Relaxed structures: Hf2Pt3Pd

The outermost plane of Pd on both faces of a (110) film of Hf2Pt3Pd was replaced by Ni, Rh or Au. The film has 18 atoms in its cell. They relaxed, at the in-plane lattice that an earlier step gave it.

A (110) film of Hf2Pt3Pd, about 7 Å thick, relaxed in PBEsol:
18
Lattice="8.6278 0 0 0 4.8288 0 0 0 17.8288" pbc="T T F"
Pt 1.397 0 6.595
Hf 4.36 0 6.569
Pt 7.263 0 6.582
Pd 2.917 2.414 6.588
Pt 5.66 2.414 6.572
Hf 8.608 2.414 6.576
Hf 0.017 0 8.914
Pd 2.946 0 8.914
Pt 5.666 0 8.914
Pt 1.386 2.414 8.914
Hf 4.338 2.414 8.914
Pt 7.261 2.414 8.914
Pt 1.397 0 11.234
Pt 7.263 0 11.246
Pd 2.917 2.414 11.241
Hf 4.36 0 11.26
Pt 5.66 2.414 11.257
Hf 8.608 2.414 11.253

A (110) film of Hf2Pt3Pd, about 7 Å thick, with Ni for the outermost Pd, relaxed in PBEsol:
18
Lattice="8.6278 0 0 0 4.8288 0 0 0 17.6908" pbc="T T F"
Pt 1.451 0 6.516
Hf 4.307 0 6.514
Pt 7.287 0 6.534
Hf 0.012 2.414 6.51
Pt 5.566 2.414 6.492
Ni 2.922 2.414 6.703
Hf 0.034 0 8.845
Pd 2.948 0 8.845
Pt 5.672 0 8.845
Pt 1.41 2.414 8.845
Hf 4.346 2.414 8.845
Pt 7.269 2.414 8.845
Ni 2.922 2.414 10.988
Pt 1.451 0 11.175
Hf 4.307 0 11.177
Pt 7.287 0 11.157
Hf 0.012 2.414 11.181
Pt 5.566 2.414 11.199

A (110) film of Hf2Pt3Pd, about 7 Å thick, with Rh for the outermost Pd, relaxed in PBEsol:
18
Lattice="8.6278 0 0 0 4.8288 0 0 0 17.6908" pbc="T T F"
Pt 1.401 0 6.478
Hf 4.332 0 6.499
Pt 7.267 0 6.525
Pt 5.694 2.414 6.467
Hf 8.612 2.414 6.493
Rh 2.935 2.414 6.676
Hf 0.016 0 8.845
Pd 2.924 0 8.845
Pt 5.666 0 8.845
Pt 1.337 2.414 8.845
Hf 4.359 2.414 8.845
Pt 7.239 2.414 8.845
Rh 2.935 2.414 11.015
Pt 1.401 0 11.213
Hf 4.332 0 11.192
Pt 7.267 0 11.166
Pt 5.694 2.414 11.224
Hf 8.612 2.414 11.198

A (110) film of Hf2Pt3Pd, about 7 Å thick, with Au for the outermost Pd, relaxed in PBEsol:
18
Lattice="8.6278 0 0 0 4.8288 0 0 0 17.6908" pbc="T T F"
Au 2.878 2.414 6.362
Pt 1.401 0 6.537
Hf 4.386 0 6.497
Pt 7.255 0 6.508
Pt 5.66 2.414 6.515
Hf 8.591 2.414 6.495
Hf 0.008 0 8.845
Pd 2.96 0 8.845
Pt 5.667 0 8.845
Pt 1.406 2.414 8.845
Hf 4.363 2.414 8.845
Pt 7.277 2.414 8.845
Pt 1.401 0 11.154
Hf 4.386 0 11.193
Pt 7.255 0 11.183
Pt 5.66 2.414 11.176
Hf 8.591 2.414 11.195
Au 2.878 2.414 11.329
